Ta6SnPb (F4132)

Ta6SnPb was derived from Ti3Sn (Pm-3n) by making a 2 + 2 superlattice of Sn and Pb (111) planes, then replacing Ti by Ta.

Method
Structure relaxed by r2SCAN in our DFT code. Also run on that structure: the hybrid HSE06 (our DFT code). Relaxed separately: the machine-learned potential SevenNet-0.

Computing times, on virtual CPUs of a shared AMD EPYC server
Method | k-points | One run
r2SCAN (our DFT code) | 6×6×6 | 1.8 min on 1 CPU
r2SCAN (VASP) | 6×6×6 | not given
r2SCAN+SOC (our DFT code) | 6×6×6 | 2.4 min on 2 CPUs
HSE06 (our DFT code) | 6×6×6 | 76 s on 16 CPUs
SevenNet-0 | n/a | under 1 s on 1 CPU
One run is the wall time to compute the 16-atom cell from scratch, at fixed geometry with those k-points, plus any analysis of its bands, orbitals and charges, which differs between methods.

HSE06 tends to make a metal's bands too wide and its moments too large, so a GGA is often nearer to measurement. The density of states is a broadened average over interpolated bands, and can be 20% or more from the value at the Fermi level itself.

Structure
The crystal is cubic, F4132 (No. 210), with a = 10.642 Å. Its sites are Ta 48g (0.0041, 0.1250, 0.7459); Pb 8a (0, 0, 0); Sn 8b (0, 0, 1/2).

Stability
At 0 K, SevenNet-0 finds no imaginary vibration at the zone centre. In r2SCAN it is unstable against its elements.

Properties
Method | Formation energy (eV/atom) | Volume per atom (Å³) | Bulk modulus (GPa) | Density of states within 0.4 eV of E_F (states/eV per atom)
r2SCAN | 0.061 | 18.83 | n/a | 0.90
HSE06 | n/a | n/a | n/a | 0.73
SevenNet-0 | 0.074 | 19.15 | 184 | n/a

It has no band gap in r2SCAN, and the states at the Fermi level are mainly Ta d. It has none in HSE06 either.